Computed properties of Y3ScCu4 (Im-3m)

Y3ScCu4 was modelled from YCu (Pm-3m) by replacing 25% of the Y by Sc in an ordered pattern.

How was it computed?
PBE: plane-wave DFT, gave the structure
PET-MAD-S 1.6: machine-learned potential, relaxed for itself

Computing times, on virtual CPUs of a shared Intel Xeon (Granite Rapids) server
Method | k-points | One run
PBE | 7×7×7 | 31 s on 1 CPU
PET-MAD-S 1.6 | n/a | under 1 s on 1 CPU
One run is the wall time to compute the 8-atom cell from scratch, at fixed geometry with those k-points, plus any analysis of its bands, orbitals and charges, which differs between methods.

The density of states is a broadened average over interpolated bands, and can be 20% or more from the value at the Fermi level itself.

What does the calculation predict?
Formation energy (eV/atom): PBE gives −0.239, PET-MAD-S 1.6 gives −0.226
Volume per atom (Å³): PBE gives 20.18, PET-MAD-S 1.6 gives 19.85
Bulk modulus (GPa): PBE gives 74, PET-MAD-S 1.6 gives 73
Density of states within 0.4 eV of E_F (states/eV per atom): PBE gives 0.76
Shear modulus (GPa): PBE gives 35, PET-MAD-S 1.6 gives 35

It has no band gap in PBE, and the states at the Fermi level are mainly Y d and Sc d.

What is known of its stability?
At 0 K, PET-MAD-S 1.6 finds no imaginary vibration in a supercell of 64 atoms. Its PBE energy of mixing from YCu and ScCu in the Pm-3m structure is +21 meV/atom.

Where are the atoms?
The crystal is cubic (Im-3m). Its primitive cell in POSCAR format:
Y3ScCu4
1.0
3.4303 3.4303 3.4303
-3.4303 3.4303 -3.4303
-3.4303 -3.4303 3.4303
Cu Sc Y
4 1 3
Direct
0.5 0 0
0.5 0.5 0.5
0 0 0.5
0 0.5 0
0 0 0
0 0.5 0.5
0.5 0 0.5
0.5 0.5 0